Magnetic moments of Ni3As2SnP5 (P21/m)

The starting structure is that of Au3SnP7 (P21/m), with Au replaced by Ni, and the P on one of its sites replaced by As.

VASP relaxed the atoms and the lattice in PBE, with PBE PAW potentials (P, Ni_pv, As, Sn_d), a 520 eV cutoff, Gaussian smearing of 0.1 eV and 5×3×5 k-points along the computed cell's own vectors. The spins are collinear and spin–orbit coupling is left out, so no moment has an orbital part. An atom's moment is the part within a sphere round it, so the atoms' moments needn't add up to the cell's.

Computing times, on virtual CPUs of a shared Intel Xeon server
Method | k-points | Work | Runs | Total CPU time
PBE (VASP) | 5×3×5 | 1 cell of 22 atoms, relaxed | 4 | 4.3 h
A total includes any relaxation, mostly from another method's geometry, and further runs for band edges, spin states, other properties or references, whose cells and meshes can differ.

The PBE formation energy is against the pure elements, each relaxed by the same method, and has no fitted corrections. In a test on known compounds, such values lay typically 0.05 eV per atom from measured enthalpies, and over 0.18 in one case of ten. It doesn't show whether the crystal is stable against other compounds.

Net spin moment of the 22-atom cell: PBE gives 0.00 μB
Formation energy: PBE gives −0.141 eV/atom
Volume: PBE gives 17.26 Å³ per atom

In PBE the state given has no atom with a moment of 0.1 μB or more, and no gap or one of under 0.1 eV. Its spins started with sizes of 1.5 μB on Ni. The crystal was first relaxed from a start with parallel spins, and two other patterns of signs were then tried at that geometry. Both ended with much the same moments as the first. An order that wasn't tried may lie lower. The relaxation kept the symmetry of the atoms and their starting spins. Any distortions of under 0.02 Å were then averaged out.

The crystal is monoclinic (P21/m). Its 22-atom cell in POSCAR format:
Ni3As2SnP5
1.0
6.1892 0 -0.0655
0 10.2573 0
-2.0944 0 6.0033
P Ni As Sn
10 6 4 2
Direct
0.2826 0.25 0.6789
0.7174 0.75 0.3211
0.3129 0.3882 0.1964
0.6871 0.8882 0.8036
0.796 0.9349 0.1702
0.204 0.4349 0.8298
0.204 0.0651 0.8298
0.796 0.5651 0.1702
0.3129 0.1118 0.1964
0.6871 0.6118 0.8036
0.3085 0.6174 0.7093
0.6915 0.1174 0.2907
0.6915 0.3826 0.2907
0.3085 0.8826 0.7093
0.099 0.25 0.3066
0.901 0.75 0.6934
0.198 0.5806 0.3298
0.802 0.0806 0.6702
0.802 0.4194 0.6702
0.198 0.9194 0.3298
0.7188 0.25 0.9597
0.2812 0.75 0.0403

Spin moments in μB, in the same order of atoms:
PBE: 0.00 0.00 0.00 0.00 0.00 0.00 0.00 0.00 0.00 0.00 0.00 0.00 0.00 0.00 0.00 0.00 0.00 0.00 0.00 0.00 0.00 0.00